Mg3Fe4Al2 (P-1)

The starting structure is that of Mg3Cu4Al2 (P-1), with Cu replaced by Fe.

VASP relaxed the atoms and the lattice in PBE, with PBE PAW potentials (Mg, Al, Fe_pv), a 520 eV cutoff, Gaussian smearing of 0.1 eV and 6×6×2 k-points along the computed cell's own vectors. The spins are collinear and spin–orbit coupling is left out, so no moment has an orbital part. An atom's moment is the part within a sphere round it, so the atoms' moments needn't add up to the cell's. In a test, such moments on V to Ni lay typically 0.2 to 0.4 μB from measured ordered moments. In a test, a search of spin orders like the one below ended with antiparallel spins for three in four known antiferromagnets, and with parallel ones for seven in eight ferromagnets.

Computing times, on virtual CPUs of a shared server
Method | k-points | Work | Runs | Total CPU time
PBE (VASP) | 6×6×2 | 1 cell of 18 atoms, relaxed | 4 | 10 h
A total includes any relaxation, mostly from another method's geometry, and further runs for band edges, spin states, other properties or references, whose cells and meshes can differ.

The PBE formation energy is against the pure elements, each relaxed by the same method, and has no fitted corrections. In a test on known compounds, such values lay typically 0.05 eV per atom from measured enthalpies, and over 0.18 in one case of ten. It doesn't show whether the crystal is stable against other compounds.

Property | Method and value
Net spin moment of the 18-atom cell | PBE gives 14.98 μB
Formation energy | PBE gives −0.054 eV/atom
Volume | PBE gives 14.89 Å³ per atom

In PBE the state given has parallel spins, and no gap or one of under 0.1 eV. Its spins started with sizes of 3 μB on Fe. The crystal was first relaxed from a start with parallel spins, and two other patterns of signs were then tried at that geometry. The first state is the one given. The nearest other had antiparallel spins that don't cancel, with a net moment of 12.15 μB for this cell, and lay 26 meV per atom of Fe above it. An order that wasn't tried may lie lower. The relaxation kept the symmetry of the atoms and their starting spins. Any distortions of under 0.02 Å were then averaged out.

The crystal is triclinic (P-1). Its 18-atom cell in extended XYZ format, in Å:
18
Lattice="5.0084 0.0624 -0.039 2.5216 4.4104 -0.0367 0.1564 -0.029 12.218" pbc="T T T"
Mg 5.175 2.931 8.637
Mg 0.093 0.009 4.504
Mg 2.546 1.511 0.461
Mg 5.141 2.933 11.681
Mg 7.593 4.435 7.639
Mg 2.511 1.513 3.505
Al 3.843 2.222 6.071
Al 6.283 3.735 1.96
Al 1.404 0.709 10.182
Al 2.582 0.017 6.09
Fe 5.033 1.521 1.997
Fe 2.653 2.923 10.146
Fe 5.042 2.942 3.987
Fe 0 0 0
Fe 2.644 1.502 8.156
Fe 1.339 2.191 6.091
Fe 3.788 3.693 1.982
Fe 3.898 0.751 10.16

Spin moments in μB, in the same order of atoms:
PBE: −0.03 −0.03 −0.03 −0.03 −0.03 −0.03 −0.04 −0.05 −0.05 −0.04 2.14 2.14 1.92 2.03 1.92 1.86 2.09 2.09